Trigonal GePbC from first principles

GePbC was built from GeSiC (P-3m1; itself made from C by substitution) by replacing Si by Pb.

How was it computed?
The geometry is from r2SCAN+rVV10 (VASP, 520 eV cutoff) under symmetry constraints. Values from rev-vdW-DF2 (VASP) follow a separate relaxation.

Computing times, on virtual CPUs of a shared Intel Xeon server
Method | k-points | One run
r2SCAN+rVV10 (VASP) | 12×12×3 | 3.8 min on 2 CPUs
rev-vdW-DF2 (VASP) | 12×12×3 | 2.4 min on 1 CPU
rSCAN (VASP) | 12×12×3 | 2.8 min on 1 CPU
One run is the wall time to compute the 6-atom cell from scratch, at fixed geometry with those k-points, plus any analysis of its bands, orbitals and charges, which differs between methods.

An atom moved by 1.0 Å as the cell relaxed, so its bonds may not be those that it was built with. The cell's proportions changed by 43% as it relaxed. The formation energy's elemental references include diamond-cubic C. The density of states is a broadened average over interpolated bands, and can be 20% or more from the value at the Fermi level itself.

Where are the atoms?
The crystal is trigonal, P-3m1 (No. 164), with a = 3.819 Å, c = 9.572 Å. Its sites are C 2d (1/3, 2/3, 0.255); Pb 2c (0, 0, 0.341); Ge 2d (1/3, 2/3, 0.051).

What does the calculation predict?
Property | Method and value
Formation energy (eV/atom) | r2SCAN+rVV10 gives 0.824, rev-vdW-DF2 gives 0.866
Volume per atom (Å³) | r2SCAN+rVV10 gives 20.15, rev-vdW-DF2 gives 20.80
Density of states at E_F (states/eV per atom) | r2SCAN+rVV10 gives 0.15, rev-vdW-DF2 gives 0.19

It has no band gap in r2SCAN+rVV10.

What is known of its stability?
In r2SCAN+rVV10 it is unstable against its elements.